Relaxed structures: PbSnPSb

In PbSnPSb, every Sb atom was replaced by As or Bi. Each began in the structure of PbSnPSb, and the atoms and the lattice relaxed within its symmetry.

PbSnPAs (R3m), unstable to distortion according to a learned potential, relaxed in PBE (GPAW):
{"group": "R3m", "cell": {"a": 4.741, "c": 18.567}, "sites": [["As", "3a", 0, 0, 0.1266], ["P", "3a", 0, 0, 0.6445], ["Pb", "3a", 0, 0, 0.4989], ["Sn", "3a", 0, 0, 0.98]]}

PbSnPBi (R3m), unstable to distortion according to a learned potential, relaxed in PBE (GPAW):
{"group": "R3m", "cell": {"a": 4.878, "c": 20.218}, "sites": [["Bi", "3a", 0, 0, 0.1215], ["P", "3a", 0, 0, 0.6449], ["Pb", "3a", 0, 0, 0.5125], ["Sn", "3a", 0, 0, 0.9711]]}

PbSnPBi (R3m), held on the lattice of PbSnPSb, relaxed in PBE (GPAW):
{"group": "R3m", "cell": {"a": 4.839, "c": 19.829}, "sites": [["Bi", "3a", 0, 0, 0.1209], ["P", "3a", 0, 0, 0.6474], ["Pb", "3a", 0, 0, 0.5128], ["Sn", "3a", 0, 0, 0.9688]]}
